Relaxed structures: Ta4AuSiC2

One point defect at a time was put into Ta4AuSiC2: C vacancy; Au vacancy. The perfect cell has 32 atoms. Its lattice was held, and the atoms relaxed.

A neutral C vacancy in Ta4AuSiC2 (P-6m2), 32-atom cell, relaxed in r2SCAN:
{"group": "P3m1", "cell": {"a": 6.403, "c": 12.861}, "sites": [["Au", "1c", "2/3", "1/3", 0.0016], ["Au", "3d", 0.1662, 0.3325, 0.0002], ["C", "1a", 0, 0, 0.7402], ["C", "3d", 0.0006, 0.5003, 0.7404], ["C", "3d", 0.5002, 0.0003, 0.2585], ["Si", "1b", "1/3", "2/3", 0.4959], ["Si", "3d", 0.3309, 0.1654, 0.5001], ["Ta", "1b", "1/3", "2/3", 0.1712], ["Ta", "1b", "1/3", "2/3", 0.8294], ["Ta", "1c", "2/3", "1/3", 0.3524], ["Ta", "1c", "2/3", "1/3", 0.6478], ["Ta", "3d", 0.1664, 0.3328, 0.6463], ["Ta", "3d", 0.1683, 0.3367, 0.3549], ["Ta", "3d", 0.3197, 0.1598, 0.1714], ["Ta", "3d", 0.3333, 0.1667, 0.829]]}

A neutral C vacancy in Ta4AuSiC2 (P-6m2), 32-atom cell, relaxed in PBEsol:
{"group": "P3m1", "cell": {"a": 6.334, "c": 12.927}, "sites": [["Au", "1c", "2/3", "1/3", 0.001], ["Au", "3d", 0.1661, 0.3322, 0.0005], ["C", "1a", 0, 0, 0.7407], ["C", "3d", 0.0002, 0.5001, 0.258], ["C", "3d", 0.0008, 0.5004, 0.7411], ["Si", "1b", "1/3", "2/3", 0.4957], ["Si", "3d", 0.3319, 0.1659, 0.4999], ["Ta", "1b", "1/3", "2/3", 0.1705], ["Ta", "1b", "1/3", "2/3", 0.8305], ["Ta", "1c", "2/3", "1/3", 0.3504], ["Ta", "1c", "2/3", "1/3", 0.6493], ["Ta", "3d", 0.1666, 0.3332, 0.6478], ["Ta", "3d", 0.168, 0.336, 0.3533], ["Ta", "3d", 0.322, 0.161, 0.1704], ["Ta", "3d", 0.3331, 0.1666, 0.8299]]}

A neutral Au vacancy in Ta4AuSiC2 (P-6m2), 32-atom cell, relaxed in r2SCAN:
{"group": "P-6m2", "cell": {"a": 6.403, "c": 12.861}, "sites": [["Au", "3j", 0.1663, 0.3326, 0], ["C", "2g", 0, 0, 0.2551], ["C", "6n", 0.5002, 0.0004, 0.2598], ["Si", "1d", "1/3", "2/3", 0.5], ["Si", "3k", 0.3284, 0.1642, 0.5], ["Ta", "2h", "1/3", "2/3", 0.1688], ["Ta", "2i", "2/3", "1/3", 0.3552], ["Ta", "6n", 0.1671, 0.3342, 0.3528], ["Ta", "6n", 0.338, 0.169, 0.1697]]}

A neutral Au vacancy in Ta4AuSiC2 (P-6m2), 32-atom cell, relaxed in PBEsol:
{"group": "P-6m2", "cell": {"a": 6.334, "c": 12.927}, "sites": [["Au", "3j", 0.5004, 0.0008, 0], ["C", "2h", "1/3", "2/3", 0.2546], ["C", "6n", 0.3325, 0.1663, 0.2584], ["Si", "1f", "2/3", "1/3", 0.5], ["Si", "3k", 0.1691, 0.3382, 0.5], ["Ta", "2g", 0, 0, 0.3528], ["Ta", "2i", "2/3", "1/3", 0.1678], ["Ta", "6n", 0.1649, 0.3298, 0.1681], ["Ta", "6n", 0.5003, 0.0006, 0.3507]]}
